Relaxed structures: PtAl2

In PtAl2, every Pt atom was replaced by Cu, Pd or Au. Each began in the structure of PtAl2, and the atoms and the lattice relaxed within its symmetry.

PtAl2 (Fm-3m), relaxed in PW91 (GPAW):
{"group": "Fm-3m", "cell": {"a": 5.951}, "sites": [["Al", "8c", 0.25, 0.25, 0.25], ["Pt", "4a", 0, 0, 0]]}

PtAl2 (Fm-3m), relaxed in rSCAN (GPAW):
{"group": "Fm-3m", "cell": {"a": 5.909}, "sites": [["Al", "8c", 0.25, 0.25, 0.25], ["Pt", "4a", 0, 0, 0]]}

CuAl2 (Fm-3m), relaxed in PBE (VASP):
{"group": "Fm-3m", "cell": {"a": 5.786}, "sites": [["Al", "8c", 0.25, 0.25, 0.25], ["Cu", "4a", 0, 0, 0]]}

CuAl2 (Fm-3m), relaxed in PW91 (GPAW):
{"group": "Fm-3m", "cell": {"a": 5.789}, "sites": [["Al", "8c", 0.25, 0.25, 0.25], ["Cu", "4a", 0, 0, 0]]}

CuAl2 (Fm-3m), relaxed in rSCAN (GPAW):
{"group": "Fm-3m", "cell": {"a": 5.733}, "sites": [["Al", "8c", 0.25, 0.25, 0.25], ["Cu", "4a", 0, 0, 0]]}

PdAl2 (Fm-3m), relaxed in PBE (VASP):
{"group": "Fm-3m", "cell": {"a": 5.943}, "sites": [["Al", "8c", 0.25, 0.25, 0.25], ["Pd", "4a", 0, 0, 0]]}

PdAl2 (Fm-3m), relaxed in PW91 (GPAW):
{"group": "Fm-3m", "cell": {"a": 5.945}, "sites": [["Al", "8c", 0.25, 0.25, 0.25], ["Pd", "4a", 0, 0, 0]]}

AuAl2 (Fm-3m), relaxed in PW91 (GPAW):
{"group": "Fm-3m", "cell": {"a": 6.065}, "sites": [["Al", "8c", 0.25, 0.25, 0.25], ["Au", "4a", 0, 0, 0]]}

CuAl2 (Fm-3m), held on the lattice of PtAl2, relaxed in PBE (VASP):
{"group": "Fm-3m", "cell": {"a": 5.944}, "sites": [["Al", "8c", 0.25, 0.25, 0.25], ["Cu", "4a", 0, 0, 0]]}

CuAl2 (Fm-3m), held on the lattice of PtAl2, relaxed in PW91 (GPAW):
{"group": "Fm-3m", "cell": {"a": 5.951}, "sites": [["Al", "8c", 0.25, 0.25, 0.25], ["Cu", "4a", 0, 0, 0]]}

CuAl2 (Fm-3m), held on the lattice of PtAl2, relaxed in rSCAN (GPAW):
{"group": "Fm-3m", "cell": {"a": 5.91}, "sites": [["Al", "8c", 0.25, 0.25, 0.25], ["Cu", "4a", 0, 0, 0]]}
